Relaxed structures: ScAu2Si

Films of ScAu2Si were cut with (001) or (110) faces. Each has the bulk's composition, and bare surfaces. Indices refer to the conventional cell of the ordered crystal (Cmcm). The in-plane lattice was held at the bulk's, and all atoms relaxed.

ScAu2Si (Cmcm), relaxed in r2SCAN:
{"group": "Cmcm", "cell": {"a": 4.011, "b": 10.019, "c": 6.974}, "sites": [["Au", "8f", 0, 0.3654, 0.5469], ["Sc", "4c", 0, 0.0645, 0.75], ["Si", "4c", 0, 0.22, 0.25]]}

The (001) surface of ScAu2Si (Cmcm), 10.4 Å film, relaxed in r2SCAN:
12
Lattice="5.3959 0.0101 0 -1.4977 3.7209 0 0 0 22.7536" pbc="T T F"
Au 3.254 1.31 6.727
Si 1.431 2.738 7.153
Sc 0.443 0.178 7.92
Au 3.629 1.461 9.501
Au 0.877 2.515 9.66
Si 2.077 0.836 11.377
Sc 3.493 3.568 11.377
Au 0.877 2.515 13.093
Au 3.629 1.461 13.252
Sc 0.443 0.178 14.833
Si 1.431 2.738 15.601
Au 3.254 1.31 16.027

The (110) surface of ScAu2Si (Cmcm), 11.1 Å film, relaxed in r2SCAN:
24
Lattice="6.9748 0 0 0 5.3959 0 0 0 23.1059" pbc="T T F"
Au 3.764 4.999 6.663
Au 6.698 4.999 6.663
Si 1.744 3.563 6.756
Sc 5.231 2.065 7.765
Sc 1.744 1.054 8.076
Si 5.231 4.805 8.632
Au 0.354 3.463 9.181
Au 3.134 3.463 9.181
Au 3.821 0.971 10.197
Au 6.641 0.971 10.197
Si 1.744 5.026 10.724
Sc 5.231 3.608 11.307
Sc 1.744 2.411 11.799
Si 5.231 0.993 12.382
Au 0.334 5.048 12.908
Au 3.154 5.048 12.908
Au 3.841 2.556 13.925
Au 6.621 2.556 13.925
Si 1.744 1.214 14.474
Sc 5.231 4.965 15.029
Sc 1.744 3.954 15.341
Si 5.231 2.455 16.35
Au 0.277 1.02 16.443
Au 3.21 1.02 16.443

The (110) surface of ScAu2Si (Cmcm), 11.1 Å film, relaxed in PBEsol:
24
Lattice="6.9428 0 0 0 5.3426 0 0 0 23.1059" pbc="T T F"
Au 3.756 4.921 6.688
Au 6.658 4.921 6.688
Si 1.736 3.494 6.791
Sc 5.207 2.047 7.759
Sc 1.736 1.005 8.11
Si 5.207 4.762 8.663
Au 0.357 3.432 9.192
Au 3.115 3.432 9.192
Au 3.807 0.968 10.207
Au 6.607 0.968 10.207
Si 1.736 4.975 10.732
Sc 5.207 3.575 11.304
Sc 1.736 2.385 11.802
Si 5.207 0.985 12.374
Au 0.335 4.991 12.899
Au 3.136 4.991 12.899
Au 3.828 2.528 13.914
Au 6.586 2.528 13.914
Si 1.736 1.198 14.443
Sc 5.207 4.955 14.995
Sc 1.736 3.913 15.347
Si 5.207 2.465 16.315
Au 0.285 1.038 16.418
Au 3.187 1.038 16.418
